Relaxed structures: GaN

One point defect at a time was put into GaN: Ga vacancy; N interstitial; Cu interstitial. The perfect cell has 36 atoms. Its lattice was held, and the atoms relaxed.

A neutral Cu interstitial in GaN (P63mc), 36-atom cell, relaxed in PBE (VASP):
{"group": "R3m", "cell": {"a": 9.657, "c": 15.733}, "sites": [["Cu", "3a", 0, 0, 0.9238], ["Ga", "9b", 0.1029, 0.5515, 0.6811], ["Ga", "9b", 0.1101, 0.5551, 0.3435], ["Ga", "9b", 0.1105, 0.2209, 0.3421], ["Ga", "9b", 0.2156, 0.4312, 0.5045], ["Ga", "9b", 0.219, 0.1095, 0.1767], ["Ga", "9b", 0.2218, 0.1109, 0.5112], ["N", "9b", 0.1045, 0.5522, 0.5497], ["N", "9b", 0.1096, 0.2192, 0.5519], ["N", "9b", 0.1111, 0.5555, 0.8844], ["N", "9b", 0.2182, 0.1091, 0.386], ["N", "9b", 0.2214, 0.4429, 0.719], ["N", "9b", 0.2215, 0.4431, 0.3818]]}
